Relaxed structures: HfReS2Se2

Biaxial strain was applied to HfReS2Se2 in the (0001) plane. Positive strain is tensile. Indices refer to the conventional cell of the ordered crystal (P-6m2). The atoms and the rest of the lattice relaxed, so that the only stress is the imposed one.

HfReS2Se2 (P-6m2), -2.4% biaxial strain in the (0001) plane, relaxed in PBE+D3(BJ) (GPAW):
{"group": "P-6m2", "cell": {"a": 3.344, "c": 12.207}, "sites": [["Hf", "1b", 0, 0, 0.5], ["Re", "1c", "1/3", "2/3", 0], ["S", "2g", 0, 0, 0.1176], ["Se", "2h", "1/3", "2/3", 0.3549]]}

HfReS2Se2 (P-6m2), -1.2% biaxial strain in the (0001) plane, relaxed in PBE+D3(BJ) (GPAW):
{"group": "P-6m2", "cell": {"a": 3.385, "c": 12.175}, "sites": [["Hf", "1b", 0, 0, 0.5], ["Re", "1c", "1/3", "2/3", 0], ["S", "2g", 0, 0, 0.1167], ["Se", "2h", "1/3", "2/3", 0.3558]]}

HfReS2Se2 (P-6m2), +1.2% biaxial strain in the (0001) plane, relaxed in PBE+D3(BJ) (GPAW):
{"group": "P-6m2", "cell": {"a": 3.467, "c": 12.113}, "sites": [["Hf", "1b", 0, 0, 0.5], ["Re", "1c", "1/3", "2/3", 0], ["S", "2g", 0, 0, 0.1152], ["Se", "2h", "1/3", "2/3", 0.3573]]}

HfReS2Se2 (P-6m2), +2.4% biaxial strain in the (0001) plane, relaxed in PBE+D3(BJ) (GPAW):
{"group": "P-6m2", "cell": {"a": 3.508, "c": 12.07}, "sites": [["Hf", "1b", 0, 0, 0.5], ["Re", "1c", "1/3", "2/3", 0], ["S", "2g", 0, 0, 0.1147], ["Se", "2h", "1/3", "2/3", 0.3578]]}

HfReS2Se2 (P-6m2), +2.4% biaxial strain in the (0001) plane, other dimensions held, relaxed in PBE+D3(BJ) (GPAW):
{"group": "P-6m2", "cell": {"a": 3.508, "c": 12.144}, "sites": [["Hf", "1b", 0, 0, 0.5], ["Re", "1c", "1/3", "2/3", 0], ["S", "2g", 0, 0, 0.114], ["Se", "2h", "1/3", "2/3", 0.3586]]}
